AuNi2SbO4 (P2/m)

AuNi2SbO4 was modelled from AuCu2SbO4 (P2/m; itself made from PdCuO2 by substitution) by replacing Cu by Ni.

We optimised the atoms and lattice with plane-wave PBEsol in VASP, keeping the symmetry. For comparison we relaxed it with the machine-learned potential MACE-MPA-0.

Computing times, on virtual CPUs of a shared server
Method | k-points | One run
PBEsol (VASP) | 8×7×8 | 3.1 min on 2 CPUs
r2SCAN (VASP) | 8×7×8 | 6.2 min on 6 CPUs
MACE-MPA-0 | n/a | under 1 s on 1 CPU
One run is the wall time to compute the 8-atom cell from scratch, at fixed geometry with those k-points, plus any analysis of its bands, orbitals and charges, which differs between methods.

The density of states is a broadened average over interpolated bands, and can be 20% or more from the value at the Fermi level itself. The properties listed below are for a state with no moment on Ni.

Formation energy (eV/atom): PBEsol gives −0.613
Volume per atom (Å³): PBEsol gives 12.51, MACE-MPA-0 gives 14.27
Bulk modulus (GPa): MACE-MPA-0 gives 111
Density of states at E_F (states/eV per atom): PBEsol gives 0.58

It has no band gap in PBEsol. In GPAW, PBEsol gives a formation energy of −0.549 eV/atom. Local-orbital RPBE in the program SIESTA disagrees on the formation energy, giving −0.404 eV/atom.

At 0 K, MACE-MPA-0 finds it unstable, with imaginary vibration at the zone centre (down to 76i cm⁻¹).

The crystal is monoclinic, P2/m (No. 10), with a = 4.277 Å, b = 5.269 Å, c = 4.448 Å, β = 93.1°. Its sites are O 4o (0.255, 0.253, 0.188); Ni 1d (1/2, 0, 0), 1b (0, 1/2, 0); Sb 1c (0, 0, 1/2); Au 1h (1/2, 1/2, 1/2).